Relaxed structures: Cs2MgI4

In Cs2MgI4, every Cs atom was replaced by Na, K or Rb. Each began in the structure of Cs2MgI4, and the atoms and the lattice relaxed within its symmetry.

Cs2MgI4 (I4/mmm), relaxed in BLYP (our DFT code):
{"group": "I4/mmm", "cell": {"a": 6.138, "c": 19.405}, "sites": [["Cs", "4e", 0, 0, 0.3601], ["I", "4c", 0, 0.5, 0], ["I", "4e", 0, 0, 0.1521], ["Mg", "2a", 0, 0, 0]]}

Cs2MgI4 (I4/mmm), relaxed in LAK (VASP):
{"group": "I4/mmm", "cell": {"a": 5.893, "c": 18.966}, "sites": [["Cs", "4e", 0, 0, 0.3581], ["I", "4c", 0, 0.5, 0], ["I", "4e", 0, 0, 0.1559], ["Mg", "2a", 0, 0, 0]]}

Na2MgI4 (I4/mmm), unstable to distortion according to a learned potential, relaxed in PBEsol (VASP):
{"group": "I4/mmm", "cell": {"a": 5.747, "c": 15.868}, "sites": [["I", "4c", 0, 0.5, 0], ["I", "4e", 0, 0, 0.1779], ["Mg", "2a", 0, 0, 0], ["Na", "4e", 0, 0, 0.3686]]}

Na2MgI4 (I4/mmm), unstable to distortion according to a learned potential, relaxed in BLYP (our DFT code):
{"group": "I4/mmm", "cell": {"a": 6.062, "c": 16.08}, "sites": [["I", "4c", 0, 0.5, 0], ["I", "4e", 0, 0, 0.1784], ["Mg", "2a", 0, 0, 0], ["Na", "4e", 0, 0, 0.3685]]}

Na2MgI4 (I4/mmm), unstable to distortion according to a learned potential, relaxed in LAK (VASP):
{"group": "I4/mmm", "cell": {"a": 5.863, "c": 15.967}, "sites": [["I", "4c", 0, 0.5, 0], ["I", "4e", 0, 0, 0.1792], ["Mg", "2a", 0, 0, 0], ["Na", "4e", 0, 0, 0.3673]]}

K2MgI4 (I4/mmm), unstable to distortion according to a learned potential, relaxed in PBEsol (VASP):
{"group": "I4/mmm", "cell": {"a": 5.742, "c": 17.375}, "sites": [["I", "4c", 0, 0.5, 0], ["I", "4e", 0, 0, 0.1652], ["K", "4e", 0, 0, 0.3633], ["Mg", "2a", 0, 0, 0]]}

K2MgI4 (I4/mmm), unstable to distortion according to a learned potential, relaxed in BLYP (our DFT code):
{"group": "I4/mmm", "cell": {"a": 6.044, "c": 17.839}, "sites": [["I", "4c", 0, 0.5, 0], ["I", "4e", 0, 0, 0.1639], ["K", "4e", 0, 0, 0.3635], ["Mg", "2a", 0, 0, 0]]}

K2MgI4 (I4/mmm), unstable to distortion according to a learned potential, relaxed in LAK (VASP):
{"group": "I4/mmm", "cell": {"a": 5.825, "c": 17.516}, "sites": [["I", "4c", 0, 0.5, 0], ["I", "4e", 0, 0, 0.1667], ["K", "4e", 0, 0, 0.3633], ["Mg", "2a", 0, 0, 0]]}

Rb2MgI4 (I4/mmm), relaxed in BLYP (our DFT code):
{"group": "I4/mmm", "cell": {"a": 6.069, "c": 18.58}, "sites": [["I", "4c", 0, 0.5, 0], ["I", "4e", 0, 0, 0.1585], ["Mg", "2a", 0, 0, 0], ["Rb", "4e", 0, 0, 0.3617]]}

Rb2MgI4 (I4/mmm), relaxed in LAK (VASP):
{"group": "I4/mmm", "cell": {"a": 5.834, "c": 18.193}, "sites": [["I", "4c", 0, 0.5, 0], ["I", "4e", 0, 0, 0.1618], ["Mg", "2a", 0, 0, 0], ["Rb", "4e", 0, 0, 0.3607]]}

Rb2MgI4 (I4/mmm), held on the lattice of Cs2MgI4, relaxed in r2SCAN (our DFT code):
{"group": "I4/mmm", "cell": {"a": 5.879, "c": 18.946}, "sites": [["I", "4c", 0, 0.5, 0], ["I", "4e", 0, 0, 0.1561], ["Mg", "2a", 0, 0, 0], ["Rb", "4e", 0, 0, 0.362]]}

Rb2MgI4 (I4/mmm), held on the lattice of Cs2MgI4, relaxed in PBEsol (VASP):
{"group": "I4/mmm", "cell": {"a": 5.798, "c": 18.594}, "sites": [["I", "4c", 0, 0.5, 0], ["I", "4e", 0, 0, 0.1568], ["Mg", "2a", 0, 0, 0], ["Rb", "4e", 0, 0, 0.3621]]}

Rb2MgI4 (I4/mmm), held on the lattice of Cs2MgI4, relaxed in BLYP (our DFT code):
{"group": "I4/mmm", "cell": {"a": 6.141, "c": 19.402}, "sites": [["I", "4c", 0, 0.5, 0], ["I", "4e", 0, 0, 0.1529], ["Mg", "2a", 0, 0, 0], ["Rb", "4e", 0, 0, 0.3647]]}

Rb2MgI4 (I4/mmm), held on the lattice of Cs2MgI4, relaxed in LAK (VASP):
{"group": "I4/mmm", "cell": {"a": 5.892, "c": 18.966}, "sites": [["I", "4c", 0, 0.5, 0], ["I", "4e", 0, 0, 0.1578], ["Mg", "2a", 0, 0, 0], ["Rb", "4e", 0, 0, 0.3601]]}
